Relaxed structures: HfZr2SiC4

The amount of Lu in HfZr2SiC4 was varied, by putting it in place of one Zr atom (site 2 of 2) in cells of 32 and 16 atoms. In each cell the atoms and the lattice relaxed.

Lu substituting for Zr (site 2 of 2) in HfZr2SiC4 (P3m1), 12.5% Lu, relaxed in r2SCAN (VASP):
{"group": "P3m1", "cell": {"a": 6.926, "c": 11.483}, "sites": [["C", "1a", 0, 0, 0.5196], ["C", "1a", 0, 0, 0.9815], ["C", "1b", "1/3", "2/3", 0.7353], ["C", "1c", "2/3", "1/3", 0.2614], ["C", "3d", 0, 0.5, 0.9934], ["C", "3d", 0.0008, 0.5004, 0.5204], ["C", "3d", 0.1721, 0.3442, 0.2609], ["C", "3d", 0.3344, 0.1672, 0.7332], ["Hf", "1b", "1/3", "2/3", 0.9288], ["Hf", "3d", 0.3345, 0.1672, 0.9252], ["Lu", "1a", 0, 0, 0.1824], ["Si", "1a", 0, 0, 0.6843], ["Si", "3d", 0.0001, 0.5, 0.6845], ["Zr", "1c", "2/3", "1/3", 0.4506], ["Zr", "3d", 0.0007, 0.5004, 0.1881], ["Zr", "3d", 0.167, 0.3339, 0.4489]]}

Lu substituting for Zr (site 2 of 2) in HfZr2SiC4 (P3m1), 12.5% Lu, relaxed in PBEsol (VASP):
{"group": "P3m1", "cell": {"a": 6.873, "c": 11.443}, "sites": [["C", "1a", 0, 0, 0.5197], ["C", "1a", 0, 0, 0.9821], ["C", "1b", "1/3", "2/3", 0.7355], ["C", "1c", "2/3", "1/3", 0.2613], ["C", "3d", 0.0009, 0.5005, 0.5205], ["C", "3d", 0.1719, 0.3438, 0.2607], ["C", "3d", 0.3344, 0.1672, 0.7332], ["C", "3d", 0.5, 0.0001, 0.9938], ["Hf", "1b", "1/3", "2/3", 0.9289], ["Hf", "3d", 0.3348, 0.1674, 0.9251], ["Lu", "1a", 0, 0, 0.1818], ["Si", "1a", 0, 0, 0.6857], ["Si", "3d", 0.0002, 0.5001, 0.6858], ["Zr", "1c", "2/3", "1/3", 0.4498], ["Zr", "3d", 0.0004, 0.5002, 0.1873], ["Zr", "3d", 0.1669, 0.3338, 0.4481]]}
